Crystal record: ZrMnPt2 (Pmmm)

This crystal was built from ZrMnRh2 (P4/mmm) by replacing Rh by Pt.

We optimised the atoms and lattice with plane-wave PBEsol in VASP, keeping the symmetry. For comparison we relaxed it with the machine-learned potential SevenNet-l3i5, MS-B86bl (VASP) and r2SCAN (GPAW).

Computing times, on virtual CPUs of a shared Intel Xeon server
Method | k-points | One run
PBEsol (VASP) | 11×9×5 | not given
MS-B86bl (VASP) | 11×9×5 | not given
r2SCAN (GPAW) | 11×9×5 | 18 min on 8 CPUs
SevenNet-l3i5 | n/a | under 1 s on 1 CPU
PBEsol+DMFT (w2dynamics) | 14×14×14 | not given
One run is the wall time to compute the 8-atom cell from scratch, at fixed geometry with those k-points, plus any analysis of its bands, orbitals and charges, which differs between methods. DMFT's k-points and times are for primitive cells, which can have fewer atoms, and one run covers its bands and all the iterations of its loop.

To within 0.02 Å, the relaxed crystal has the higher symmetry P4/mmm. In a test of crystals so near a higher symmetry, about one in twenty had stopped over 1 meV per atom short of its minimum. The formation energy's elemental references include antiferromagnetic fcc Mn. MS-B86bl is a meta-GGA “made simple”, meant for molecules on metals. The density of states is a broadened average over interpolated bands, and can be 20% or more from the value at the Fermi level itself. Bulk ZrMnPt2 was computed with one antiparallel order, which can lower its symmetry. At its relaxed geometry under PBEsol, the parallel order ends about 160 meV per magnetic atom lower, so the moment, gap and stability given are not the ground state's.

data_ZrMnPt2
_symmetry_space_group_name_H-M 'Pmmm'
_symmetry_Int_Tables_number 47
_cell_length_a 3.912
_cell_length_b 3.967
_cell_length_c 3.975
_cell_angle_alpha 90
_cell_angle_beta 90
_cell_angle_gamma 90
loop_
_atom_site_label
_atom_site_fract_x
_atom_site_fract_y
_atom_site_fract_z
Mn1 0 0.5 0.5
Zr1 0 0 0
Pt1 0.5 0.5 0
Pt2 0.5 0 0.5

Formation energy (eV/atom): PBEsol gives −0.713, SevenNet-l3i5 gives −0.752, MS-B86bl gives −0.809, r2SCAN gives −0.820
Volume per atom (Å³): PBEsol gives 15.42, SevenNet-l3i5 gives 16.42, MS-B86bl gives 15.74, r2SCAN gives 16.40
Bulk modulus (GPa): SevenNet-l3i5 gives 182
Density of states within 0.4 eV of E_F (states/eV per atom): PBEsol gives 0.85, MS-B86bl gives 0.74, r2SCAN gives 0.79

It has no band gap in PBEsol. Dynamical mean-field theory (PBEsol+DMFT in w2dynamics; U = 6 eV and J = 0.76 eV on Mn d) describes the paramagnet at 600 K. Such results depend on U and J. The paramagnet is a bad metal, in which d electrons of Mn scatter too strongly to form quasiparticles, so it has no mass enhancement. It has unscreened d moments of up to 3.0 μB.

At 0 K, SevenNet-l3i5 finds no imaginary vibration in a supercell of 32 atoms.